Computed properties of Ba2ScAuO6 (Fm-3m)

The starting structure is a calculated one from the Open Quantum Materials Database.

We optimised the atoms and lattice with plane-wave r2SCAN in our DFT code, keeping the symmetry. For comparison we relaxed it with the hybrid HSE06 (our DFT code) and PBEsol (our DFT code).

Computing times, on virtual CPUs of a shared Intel Xeon server
Method | k-points | One run
r2SCAN (our DFT code) | 6×6×6 | 62 s on 1 CPU
PBEsol (our DFT code) | 6×6×6 | 29 s on 1 CPU
r2SCAN+D3(BJ) (our DFT code) | 6×6×6 | 62 s on 1 CPU
HSE06 (our DFT code) | 3×3×3 | 36 s on 1 CPU
Hartree-Fock (VASP) | 3×3×3 | not given
RPA@r2SCAN (VASP) | n/a | not given
One run is the wall time to compute the 10-atom cell from scratch, at fixed geometry with those k-points, plus any analysis of its bands, orbitals and charges, which differs between methods. Semilocal runs correct the energies, forces and stresses of HSE06 (our DFT code) and Hartree-Fock (VASP) for a coarse k-mesh, and a single run's time leaves them out. The RPA's time for a cell covers about twenty starts of its program, on the primitive cell and several k-meshes, which count as one run.

The HSE06 k-mesh is coarse, which can put its gap about 0.05 eV off.

Property | r2SCAN | HSE06 | PBEsol
Band gap (eV) | 1.73 | 3.10 | 1.42
Formation energy (eV/atom) | −2.318 | −2.084 | −2.192
Volume per atom (Å³) | 13.73 | 13.57 | 13.45
Mean static permittivity | 22.9 | n/a | 24.0
Bulk modulus (GPa) | n/a | 153 | 152
Harmonic-mean hole mass (m_e) | n/a | n/a | 2.73

In r2SCAN the gap is direct; the valence edge is mainly O p; the conduction edge is mainly O p, Au d and Sc d. Hartree-Fock typically makes a semiconductor's gap 5.9 eV too wide. Hartree-Fock in the program VASP disagrees on the band gap, giving 11.15 eV.

At 0 K, r2SCAN finds no imaginary vibration at the zone centre. The RPA's numerical error is about 5 meV per atom in a crystal with a clear gap and 15 in one without, or at times three times that, so it doesn't resolve smaller differences. In RPA@r2SCAN (VASP), at the r2SCAN geometry, this crystal's formation energy from the elements is −2.284 eV/atom.

data_Ba2ScAuO6
_symmetry_space_group_name_H-M 'Fm-3m'
_symmetry_Int_Tables_number 225
_cell_length_a 8.188
_cell_length_b 8.188
_cell_length_c 8.188
_cell_angle_alpha 90
_cell_angle_beta 90
_cell_angle_gamma 90
loop_
_atom_site_label
_atom_site_fract_x
_atom_site_fract_y
_atom_site_fract_z
O1 0 0 0.2449
Sc1 0 0 0.5
Ba1 0.25 0.25 0.25
Au1 0 0 0

Sc has 6 O at 2.09 Å; Au has 6 O at 2.01 Å.